Relaxed structures: BiSb3STe5

A uniaxial stress strained BiSb3STe5 along [001]. Positive strain is tensile. Indices refer to the conventional cell of the ordered crystal (Pm). The atoms and the rest of the lattice relaxed, so that the only stress is the imposed one.

BiSb3STe5 (Pm), relaxed in rVV10 (our DFT code):
{"group": "Pm", "cell": {"a": 7.516, "b": 4.336, "c": 10.474, "beta": 103.24}, "sites": [["Bi", "1b", 0.0951, 0.5, 0.8314], ["S", "1a", 0.017, 0, 0.0098], ["Sb", "1a", 0.3801, 0, 0.1839], ["Sb", "1a", 0.5986, 0, 0.7971], ["Sb", "1b", 0.9065, 0.5, 0.1872], ["Te", "1a", 0.2145, 0, 0.65], ["Te", "1a", 0.7852, 0, 0.3491], ["Te", "1b", 0.2854, 0.5, 0.363], ["Te", "1b", 0.5063, 0.5, 0.9992], ["Te", "1b", 0.7114, 0.5, 0.6293]]}

BiSb3STe5 (Pm), relaxed in r2SCAN+rVV10 (our DFT code):
{"group": "Pm", "cell": {"a": 7.347, "b": 4.24, "c": 10.563, "beta": 102.71}, "sites": [["Bi", "1b", 0.0969, 0.5, 0.8374], ["S", "1a", 0.0201, 0, 0.0123], ["Sb", "1a", 0.3779, 0, 0.1778], ["Sb", "1a", 0.5993, 0, 0.8], ["Sb", "1b", 0.906, 0.5, 0.1842], ["Te", "1a", 0.2174, 0, 0.6594], ["Te", "1a", 0.7819, 0, 0.3405], ["Te", "1b", 0.2824, 0.5, 0.3538], ["Te", "1b", 0.5056, 0.5, 0.9985], ["Te", "1b", 0.7123, 0.5, 0.6362]]}

BiSb3STe5 (Pm), relaxed in rev-vdW-DF2 (CP2K):
{"group": "Pm", "cell": {"a": 7.478, "b": 4.329, "c": 10.448, "beta": 103.2}, "sites": [["Bi", "1b", 0.0953, 0.5, 0.8315], ["S", "1a", 0.0104, 0, 0.0083], ["Sb", "1a", 0.3835, 0, 0.1844], ["Sb", "1a", 0.6033, 0, 0.8013], ["Sb", "1b", 0.9076, 0.5, 0.1833], ["Te", "1a", 0.2152, 0, 0.651], ["Te", "1a", 0.7851, 0, 0.3483], ["Te", "1b", 0.2852, 0.5, 0.3641], ["Te", "1b", 0.505, 0.5, 0.9994], ["Te", "1b", 0.7094, 0.5, 0.6285]]}

BiSb3STe5 (Pm), -1.2% uniaxial strain along [001], relaxed in r2SCAN+D3(BJ) (our DFT code):
{"group": "Pm", "cell": {"a": 7.356, "b": 4.251, "c": 10.43, "beta": 102.65}, "sites": [["Bi", "1b", 0.0974, 0.5, 0.8361], ["S", "1a", 0.021, 0, 0.0123], ["Sb", "1a", 0.3767, 0, 0.1787], ["Sb", "1a", 0.5996, 0, 0.7993], ["Sb", "1b", 0.9053, 0.5, 0.1853], ["Te", "1a", 0.2187, 0, 0.657], ["Te", "1a", 0.7816, 0, 0.3426], ["Te", "1b", 0.2813, 0.5, 0.3559], ["Te", "1b", 0.5055, 0.5, 0.9986], ["Te", "1b", 0.713, 0.5, 0.6342]]}

BiSb3STe5 (Pm), -1.2% uniaxial strain along [001], relaxed in rVV10 (our DFT code):
{"group": "Pm", "cell": {"a": 7.532, "b": 4.355, "c": 10.348, "beta": 103.21}, "sites": [["Bi", "1b", 0.0953, 0.5, 0.8302], ["S", "1a", 0.0175, 0, 0.0098], ["Sb", "1a", 0.3791, 0, 0.1846], ["Sb", "1a", 0.599, 0, 0.7968], ["Sb", "1b", 0.9059, 0.5, 0.1882], ["Te", "1a", 0.2155, 0, 0.6479], ["Te", "1a", 0.785, 0, 0.3511], ["Te", "1b", 0.2846, 0.5, 0.3648], ["Te", "1b", 0.5062, 0.5, 0.9992], ["Te", "1b", 0.7118, 0.5, 0.6275]]}

BiSb3STe5 (Pm), -1.2% uniaxial strain along [001], relaxed in rev-vdW-DF2 (CP2K):
{"group": "Pm", "cell": {"a": 7.49, "b": 4.345, "c": 10.321, "beta": 103.15}, "sites": [["Bi", "1b", 0.0954, 0.5, 0.8304], ["S", "1a", 0.0107, 0, 0.0081], ["Sb", "1a", 0.3829, 0, 0.1854], ["Sb", "1a", 0.6036, 0, 0.8005], ["Sb", "1b", 0.9072, 0.5, 0.1844], ["Te", "1a", 0.2159, 0, 0.6486], ["Te", "1a", 0.7849, 0, 0.3505], ["Te", "1b", 0.2846, 0.5, 0.3663], ["Te", "1b", 0.5049, 0.5, 0.9995], ["Te", "1b", 0.7098, 0.5, 0.6263]]}

BiSb3STe5 (Pm), +1.2% uniaxial strain along [001], relaxed in r2SCAN+D3(BJ) (our DFT code):
{"group": "Pm", "cell": {"a": 7.336, "b": 4.226, "c": 10.683, "beta": 102.83}, "sites": [["Bi", "1b", 0.0965, 0.5, 0.8388], ["S", "1a", 0.0207, 0, 0.0126], ["Sb", "1a", 0.3785, 0, 0.1763], ["Sb", "1a", 0.5982, 0, 0.8006], ["Sb", "1b", 0.9068, 0.5, 0.1836], ["Te", "1a", 0.216, 0, 0.662], ["Te", "1a", 0.7827, 0, 0.3381], ["Te", "1b", 0.2836, 0.5, 0.351], ["Te", "1b", 0.5058, 0.5, 0.9983], ["Te", "1b", 0.7111, 0.5, 0.6386]]}

BiSb3STe5 (Pm), +1.2% uniaxial strain along [001], relaxed in rVV10 (our DFT code):
{"group": "Pm", "cell": {"a": 7.501, "b": 4.319, "c": 10.6, "beta": 103.3}, "sites": [["Bi", "1b", 0.0948, 0.5, 0.8327], ["S", "1a", 0.0164, 0, 0.0099], ["Sb", "1a", 0.3814, 0, 0.1832], ["Sb", "1a", 0.5981, 0, 0.7977], ["Sb", "1b", 0.9072, 0.5, 0.1862], ["Te", "1a", 0.2134, 0, 0.6522], ["Te", "1a", 0.7855, 0, 0.347], ["Te", "1b", 0.2862, 0.5, 0.3609], ["Te", "1b", 0.5063, 0.5, 0.9991], ["Te", "1b", 0.7106, 0.5, 0.6312]]}

BiSb3STe5 (Pm), +1.2% uniaxial strain along [001], relaxed in rev-vdW-DF2 (CP2K):
{"group": "Pm", "cell": {"a": 7.465, "b": 4.313, "c": 10.572, "beta": 103.22}, "sites": [["Bi", "1b", 0.0952, 0.5, 0.8327], ["S", "1a", 0.0106, 0, 0.0084], ["Sb", "1a", 0.3838, 0, 0.1831], ["Sb", "1a", 0.6028, 0, 0.802], ["Sb", "1b", 0.9081, 0.5, 0.1824], ["Te", "1a", 0.2146, 0, 0.6534], ["Te", "1a", 0.7853, 0, 0.3459], ["Te", "1b", 0.2857, 0.5, 0.3617], ["Te", "1b", 0.5051, 0.5, 0.9994], ["Te", "1b", 0.7089, 0.5, 0.6309]]}

BiSb3STe5 (Pm), +2.4% uniaxial strain along [001], relaxed in r2SCAN+D3(BJ) (our DFT code):
{"group": "Pm", "cell": {"a": 7.328, "b": 4.216, "c": 10.81, "beta": 103.0}, "sites": [["Bi", "1b", 0.0958, 0.5, 0.8403], ["S", "1a", 0.0208, 0, 0.0127], ["Sb", "1a", 0.3796, 0, 0.1749], ["Sb", "1a", 0.5972, 0, 0.8014], ["Sb", "1b", 0.9078, 0.5, 0.1827], ["Te", "1a", 0.2141, 0, 0.6646], ["Te", "1a", 0.784, 0, 0.3358], ["Te", "1b", 0.2854, 0.5, 0.3483], ["Te", "1b", 0.5059, 0.5, 0.9982], ["Te", "1b", 0.7094, 0.5, 0.641]]}

BiSb3STe5 (Pm), +2.4% uniaxial strain along [001], relaxed in rVV10 (our DFT code):
{"group": "Pm", "cell": {"a": 7.489, "b": 4.305, "c": 10.726, "beta": 103.41}, "sites": [["Bi", "1b", 0.0943, 0.5, 0.834], ["S", "1a", 0.0161, 0, 0.0099], ["Sb", "1a", 0.3826, 0, 0.1823], ["Sb", "1a", 0.5974, 0, 0.7984], ["Sb", "1b", 0.908, 0.5, 0.1852], ["Te", "1a", 0.212, 0, 0.6546], ["Te", "1a", 0.7863, 0, 0.3447], ["Te", "1b", 0.2875, 0.5, 0.3587], ["Te", "1b", 0.5063, 0.5, 0.999], ["Te", "1b", 0.7095, 0.5, 0.6332]]}

BiSb3STe5 (Pm), +2.4% uniaxial strain along [001], relaxed in r2SCAN+rVV10 (our DFT code):
{"group": "Pm", "cell": {"a": 7.33, "b": 4.219, "c": 10.817, "beta": 102.98}, "sites": [["Bi", "1b", 0.0958, 0.5, 0.8402], ["S", "1a", 0.0201, 0, 0.0126], ["Sb", "1a", 0.3798, 0, 0.1752], ["Sb", "1a", 0.5975, 0, 0.8015], ["Sb", "1b", 0.9079, 0.5, 0.1825], ["Te", "1a", 0.2142, 0, 0.6646], ["Te", "1a", 0.7839, 0, 0.3359], ["Te", "1b", 0.2854, 0.5, 0.3486], ["Te", "1b", 0.5058, 0.5, 0.9982], ["Te", "1b", 0.7096, 0.5, 0.6408]]}

BiSb3STe5 (Pm), +2.4% uniaxial strain along [001], relaxed in rev-vdW-DF2 (CP2K):
{"group": "Pm", "cell": {"a": 7.454, "b": 4.3, "c": 10.697, "beta": 103.3}, "sites": [["Bi", "1b", 0.0948, 0.5, 0.8339], ["S", "1a", 0.0104, 0, 0.0084], ["Sb", "1a", 0.3845, 0, 0.182], ["Sb", "1a", 0.6023, 0, 0.8032], ["Sb", "1b", 0.9086, 0.5, 0.1812], ["Te", "1a", 0.2138, 0, 0.656], ["Te", "1a", 0.7859, 0, 0.3433], ["Te", "1b", 0.2866, 0.5, 0.3591], ["Te", "1b", 0.5051, 0.5, 0.9994], ["Te", "1b", 0.7079, 0.5, 0.6334]]}

BiSb3STe5 (Pm), +2.4% uniaxial strain along [001], other dimensions held, relaxed in r2SCAN+D3(BJ) (our DFT code):
{"group": "Pm", "cell": {"a": 7.354, "b": 4.237, "c": 10.81, "beta": 103.03}, "sites": [["Bi", "1b", 0.0967, 0.5, 0.8405], ["S", "1a", 0.0233, 0, 0.0129], ["Sb", "1a", 0.3772, 0, 0.1732], ["Sb", "1a", 0.5965, 0, 0.8015], ["Sb", "1b", 0.9075, 0.5, 0.184], ["Te", "1a", 0.2146, 0, 0.6651], ["Te", "1a", 0.7843, 0, 0.3356], ["Te", "1b", 0.285, 0.5, 0.347], ["Te", "1b", 0.5056, 0.5, 0.9981], ["Te", "1b", 0.7094, 0.5, 0.6421]]}

BiSb3STe5 (Pm), +2.4% uniaxial strain along [001], other dimensions held, relaxed in rVV10 (our DFT code):
{"group": "Pm", "cell": {"a": 7.525, "b": 4.336, "c": 10.726, "beta": 103.54}, "sites": [["Bi", "1b", 0.0949, 0.5, 0.8343], ["S", "1a", 0.0197, 0, 0.0104], ["Sb", "1a", 0.3795, 0, 0.1797], ["Sb", "1a", 0.596, 0, 0.7982], ["Sb", "1b", 0.9078, 0.5, 0.1873], ["Te", "1a", 0.2118, 0, 0.655], ["Te", "1a", 0.7868, 0, 0.3447], ["Te", "1b", 0.288, 0.5, 0.3569], ["Te", "1b", 0.5064, 0.5, 0.9988], ["Te", "1b", 0.7091, 0.5, 0.6345]]}

BiSb3STe5 (Pm), +2.4% uniaxial strain along [001], other dimensions held, relaxed in rev-vdW-DF2 (CP2K):
{"group": "Pm", "cell": {"a": 7.487, "b": 4.328, "c": 10.697, "beta": 103.49}, "sites": [["Bi", "1b", 0.0947, 0.5, 0.8342], ["S", "1a", 0.0118, 0, 0.0085], ["Sb", "1a", 0.3842, 0, 0.181], ["Sb", "1a", 0.6013, 0, 0.8037], ["Sb", "1b", 0.9089, 0.5, 0.1813], ["Te", "1a", 0.2132, 0, 0.6567], ["Te", "1a", 0.787, 0, 0.3426], ["Te", "1b", 0.2874, 0.5, 0.3579], ["Te", "1b", 0.5048, 0.5, 0.9994], ["Te", "1b", 0.7069, 0.5, 0.6347]]}
